Relaxed structures: TiNiSi

Films of TiNiSi with (010) faces were cut to different thicknesses. Each has the bulk's composition, and bare surfaces. The in-plane lattice was held at the bulk's, and all atoms relaxed.

The (010) surface of TiNiSi (Pnma), 3.7 Å film, relaxed in PBE (VASP):
12
Lattice="7.0302 0 0 0 6.1586 0 0 0 14.8317" pbc="T T F"
Si 6.651 1.753 6.327
Si 3.894 4.832 6.327
Ni 4.136 1.133 6.362
Ni 6.41 4.212 6.362
Ti 1.956 3.051 6.894
Ti 1.559 6.13 6.894
Ti 5.471 0.028 7.938
Ti 5.075 3.108 7.938
Si 3.136 1.327 8.505
Ni 0.621 1.946 8.469
Si 0.379 4.406 8.505
Ni 2.894 5.025 8.469

The (010) surface of TiNiSi (Pnma), 5.5 Å film, relaxed in PBE (VASP):
18
Lattice="7.0302 0 0 0 6.1586 0 0 0 16.6633" pbc="T T F"
Si 6.379 1.683 6.357
Si 4.167 4.762 6.357
Ti 1.444 0.063 6.581
Ni 4.129 0.921 6.576
Ti 2.071 3.143 6.581
Ni 6.416 4 6.576
Si 2.784 1.402 8.332
Ni 0.5 2.112 8.332
Ti 4.868 3.037 8.332
Si 0.731 4.481 8.332
Ni 3.015 5.191 8.332
Ti 5.677 6.117 8.332
Ti 1.444 0.063 10.082
Ni 4.129 0.921 10.087
Ti 2.071 3.143 10.082
Ni 6.416 4 10.087
Si 6.379 1.683 10.306
Si 4.167 4.762 10.306

The (010) surface of TiNiSi (Pnma), 7.3 Å film, relaxed in PBE (VASP):
24
Lattice="7.0302 0 0 0 6.1586 0 0 0 18.495" pbc="T T F"
Si 6.365 1.654 6.35
Si 4.18 4.733 6.35
Ti 1.418 0.091 6.592
Ni 4.076 0.89 6.63
Ti 2.097 3.17 6.592
Ni 6.469 3.969 6.63
Ti 4.82 2.964 8.226
Ti 5.726 6.043 8.226
Si 2.689 1.437 8.357
Ni 0.463 2.176 8.355
Si 0.826 4.517 8.357
Ni 3.052 5.255 8.355
Ni 3.978 0.903 10.14
Si 6.204 1.642 10.138
Ni 6.567 3.982 10.14
Si 4.341 4.721 10.138
Ti 1.304 0.116 10.269
Ti 2.211 3.195 10.269
Ni 0.561 2.189 11.865
Ti 4.933 2.989 11.903
Ni 2.954 5.269 11.865
Ti 5.612 6.068 11.903
Si 2.85 1.425 12.145
Si 0.665 4.505 12.145
